Crystal record: CuFeOSe (P3m1)

The starting structure is that of ZnO (P6_3mc), with Zn replaced by equal parts of Cu and Fe and half of the O replaced by Se in one ordered arrangement.

How was it computed?
We optimised the atoms and lattice with plane-wave PBE, keeping the symmetry. We then ran r2SCAN on the result. For comparison we relaxed it with the machine-learned potential PET-OMat-S.

Computing times, on virtual CPUs of a shared Intel Xeon (Granite Rapids) server
Method | k-points | One run
PBE | 13×13×7 | 2.3 min on 2 CPUs
r2SCAN | 13×13×7 | 3.3 min on 1 CPU
PET-OMat-S | n/a | under 1 s on 1 CPU
One run is the wall time to compute the 4-atom cell from scratch, at fixed geometry with those k-points, plus any analysis of its bands, orbitals and charges, which differs between methods.

The density of states is a broadened average over interpolated bands, and can be 20% or more from the value at the Fermi level itself. The Fermi velocity is from interpolated bands, which at times puts it 10 to 20% too low. Bulk CuFeOSe was computed with parallel spins. At its relaxed geometry under PBE, the lower of two antiparallel starts ends about 85 meV per magnetic atom lower, so the moment, gap and stability given are not the ground state's.

Where are the atoms?
The crystal is trigonal (P3m1). Its primitive cell in extended XYZ format, in Å:
4
Lattice="3.4809 0 0 -1.7405 3.0146 0 0 0 5.9851" pbc="T T T"
O 1.74 1.005 2.371
Fe 0 0 2.678
Cu 1.74 1.005 0.387
Se 0 0 5.102

What is known of its stability?
At 0 K, PBE finds no imaginary vibration at the zone centre, though PET-OMat-S finds it unstable against strain.

What does the calculation predict?
Property | Method and value
Formation energy (eV/atom) | PBE gives −0.395
Spin moment per atom (μB) | PBE gives 1.08, r2SCAN gives 1.11
Volume per atom (Å³) | PBE gives 15.70, PET-OMat-S gives 16.65
Density of states at E_F (states/eV per atom) | PBE gives 0.65, r2SCAN gives 0.46
Highest phonon at Γ (cm⁻¹) | PBE gives 393, PET-OMat-S gives 380
Mean Fermi velocity (10⁵ m/s) | PBE gives 2.2, r2SCAN gives 2.5

It has no band gap in PBE, and the states at the Fermi level are mainly Fe d.